Relaxed structures: Y8CTe3S3

One point defect at a time was put into Y8CTe3S3: Y vacancy (3-fold site); H interstitial. The perfect cell has 30 atoms. Its lattice was held, and the atoms relaxed.

A neutral Y vacancy (3-fold site) in Y8CTe3S3 (R-3m), 30-atom cell, relaxed in r2SCAN:
{"group": "R3m", "cell": {"a": 7.982, "c": 41.974}, "sites": [["C", "3a", 0, 0, 0.0002], ["C", "3a", 0, 0, 0.4987], ["S", "9b", 0.0019, 0.501, 0.4997], ["S", "9b", 0.0039, 0.502, 0.0004], ["Te", "9b", 0.0032, 0.5016, 0.2498], ["Te", "9b", 0.0096, 0.5048, 0.7505], ["Y", "3a", 0, 0, 0.3702], ["Y", "3a", 0, 0, 0.6337], ["Y", "3a", 0, 0, 0.8684], ["Y", "9b", 0.0215, 0.5107, 0.1322], ["Y", "9b", 0.0298, 0.5149, 0.6341], ["Y", "9b", 0.1795, 0.3589, 0.1986], ["Y", "9b", 0.1801, 0.3603, 0.6999]]}

A neutral Y vacancy (3-fold site) in Y8CTe3S3 (R-3m), 30-atom cell, relaxed in PBEsol:
{"group": "R3m", "cell": {"a": 7.868, "c": 41.581}, "sites": [["C", "3a", 0, 0, 0.5012], ["C", "3a", 0, 0, 0.9999], ["S", "9b", 0.001, 0.5005, 0.5007], ["S", "9b", 0.1685, 0.3369, 0.3329], ["Te", "9b", 0.168, 0.3359, 0.0835], ["Te", "9b", 0.1731, 0.3462, 0.5825], ["Y", "3a", 0, 0, 0.1322], ["Y", "3a", 0, 0, 0.3665], ["Y", "3a", 0, 0, 0.6295], ["Y", "9b", 0.0262, 0.5131, 0.1347], ["Y", "9b", 0.0274, 0.5137, 0.6334], ["Y", "9b", 0.1781, 0.3562, 0.201], ["Y", "9b", 0.181, 0.362, 0.6993]]}

A neutral H interstitial in Y8CTe3S3 (R-3m), 30-atom cell, relaxed in r2SCAN:
{"group": "R3m", "cell": {"a": 7.982, "c": 41.974}, "sites": [["C", "3a", 0, 0, 0.0009], ["C", "3a", 0, 0, 0.4998], ["H", "3a", 0, 0, 0.2834], ["S", "9b", 0.0005, 0.5002, 0.5007], ["S", "9b", 0.1673, 0.3345, 0.335], ["Te", "9b", 0.0007, 0.5003, 0.2506], ["Te", "9b", 0.0026, 0.5013, 0.7508], ["Y", "3a", 0, 0, 0.1344], ["Y", "3a", 0, 0, 0.369], ["Y", "3a", 0, 0, 0.6341], ["Y", "3a", 0, 0, 0.8673], ["Y", "9b", 0.0126, 0.5063, 0.6341], ["Y", "9b", 0.0262, 0.5131, 0.1344], ["Y", "9b", 0.1829, 0.3657, 0.6993], ["Y", "9b", 0.1834, 0.3669, 0.1989]]}

A neutral H interstitial in Y8CTe3S3 (R-3m), 30-atom cell, relaxed in PBEsol:
{"group": "R3m", "cell": {"a": 7.868, "c": 41.581}, "sites": [["C", "3a", 0, 0, 0.4998], ["C", "3a", 0, 0, 0.9992], ["H", "3a", 0, 0, 0.7162], ["S", "9b", 0.0015, 0.5007, 0.9982], ["S", "9b", 0.1669, 0.3339, 0.8324], ["Te", "9b", 0.167, 0.3339, 0.0825], ["Te", "9b", 0.168, 0.3359, 0.5823], ["Y", "3a", 0, 0, 0.1323], ["Y", "3a", 0, 0, 0.3659], ["Y", "3a", 0, 0, 0.6309], ["Y", "3a", 0, 0, 0.8656], ["Y", "9b", 0.0316, 0.5158, 0.1339], ["Y", "9b", 0.0318, 0.5159, 0.6339], ["Y", "9b", 0.1722, 0.3445, 0.6993], ["Y", "9b", 0.1798, 0.3596, 0.1987]]}
